Relaxed structures: GaPO4

In GaPO4, a fraction x of the Ga atoms was replaced by Al. Every composition used one cell of 12 atoms with 2 of these sites, and the atoms and the lattice relaxed.

GaPO4 (C2221), relaxed in GAM (VASP):
{"group": "C222_1", "cell": {"a": 7.11, "b": 7.142, "c": 7.037}, "sites": [["Ga", "4a", 0.1898, 0, 0.5], ["O", "8c", 0.0325, 0.1939, 0.571], ["O", "8c", 0.1729, 0.4372, 0.7869], ["P", "4b", 0, 0.313, 0.75]]}

GaPO4 (C2221), relaxed in r2SCAN+D3(BJ)-ATM (our DFT code):
{"group": "C222_1", "cell": {"a": 6.888, "b": 6.928, "c": 6.799}, "sites": [["Ga", "4a", 0.1797, 0, 0.5], ["O", "8c", 0.0222, 0.202, 0.5632], ["O", "8c", 0.1801, 0.4517, 0.7785], ["P", "4b", 0, 0.3245, 0.75]]}

GaPO4 (C2221), relaxed in vdW-DF (SIESTA):
{"group": "C222_1", "cell": {"a": 6.988, "b": 7.008, "c": 6.822}, "sites": [["Ga", "4a", 0.1783, 0, 0.5], ["O", "8c", 0.0127, 0.2044, 0.5574], ["O", "8c", 0.1834, 0.4559, 0.7688], ["P", "4b", 0, 0.327, 0.75]]}

AlGaP2O8 (C2), relaxed in r2SCAN (our DFT code):
{"group": "C2", "cell": {"a": 7.046, "b": 7.028, "c": 6.913, "beta": 90.54}, "sites": [["Al", "2a", 0, 0.1879, 0], ["Ga", "2b", 0, 0.8085, 0.5], ["O", "4c", 0.0553, 0.6699, 0.2856], ["O", "4c", 0.0684, 0.3253, 0.198], ["O", "4c", 0.1835, 0.0433, 0.9209], ["O", "4c", 0.199, 0.9633, 0.5635], ["P", "4c", 0.1872, 0.5, 0.2498]]}

AlGaP2O8 (C2), relaxed in GAM (VASP):
{"group": "C2", "cell": {"a": 7.179, "b": 7.161, "c": 7.052, "beta": 90.52}, "sites": [["Al", "2a", 0, 0.1946, 0], ["Ga", "2b", 0, 0.8017, 0.5], ["O", "4c", 0.0629, 0.6643, 0.2889], ["O", "4c", 0.0798, 0.3298, 0.1893], ["O", "4c", 0.1756, 0.051, 0.9138], ["O", "4c", 0.196, 0.9567, 0.5675], ["P", "4c", 0.1947, 0.5, 0.2491]]}

AlGaP2O8 (C2), relaxed in r2SCAN+D3(BJ)-ATM (our DFT code):
{"group": "C2", "cell": {"a": 6.97, "b": 6.942, "c": 6.808, "beta": 90.53}, "sites": [["Al", "2a", 0, 0.1824, 0], ["Ga", "2b", 0, 0.814, 0.5], ["O", "4c", 0.0491, 0.6738, 0.2804], ["O", "4c", 0.0607, 0.3217, 0.2038], ["O", "4c", 0.1887, 0.0367, 0.9264], ["O", "4c", 0.2029, 0.9697, 0.5602], ["P", "4c", 0.1813, 0.5, 0.2493]]}

AlGaP2O8 (C2), relaxed in vdW-DF (SIESTA):
{"group": "C2", "cell": {"a": 7.01, "b": 6.987, "c": 6.787, "beta": 90.6}, "sites": [["Al", "2a", 0, 0.1777, 0], ["Ga", "2b", 0, 0.8183, 0.5], ["O", "4c", 0.0412, 0.6789, 0.2683], ["O", "4c", 0.0526, 0.3164, 0.2138], ["O", "4c", 0.1926, 0.0254, 0.9336], ["O", "4c", 0.2083, 0.9813, 0.5522], ["P", "4c", 0.1757, 0.5, 0.2491]]}

AlPO4 (C2221), relaxed in GAM (VASP):
{"group": "C222_1", "cell": {"a": 7.177, "b": 7.192, "c": 7.087}, "sites": [["Al", "4a", 0.2021, 0, 0.5], ["O", "8c", 0.0598, 0.1786, 0.5826], ["O", "8c", 0.1625, 0.4222, 0.8118], ["P", "4b", 0, 0.299, 0.75]]}

AlPO4 (C2221), relaxed in r2SCAN+D3(BJ)-ATM (our DFT code):
{"group": "C222_1", "cell": {"a": 6.993, "b": 7.008, "c": 6.858}, "sites": [["Al", "4a", 0.1898, 0, 0.5], ["O", "8c", 0.0453, 0.1892, 0.5719], ["O", "8c", 0.1716, 0.4383, 0.799], ["P", "4b", 0, 0.3125, 0.75]]}

AlPO4 (C2221), relaxed in vdW-DF (SIESTA):
{"group": "C222_1", "cell": {"a": 6.979, "b": 6.997, "c": 6.765}, "sites": [["Al", "4a", 0.1813, 0, 0.5], ["O", "8c", 0.0309, 0.197, 0.5611], ["O", "8c", 0.1794, 0.4513, 0.7856], ["P", "4b", 0, 0.3223, 0.75]]}
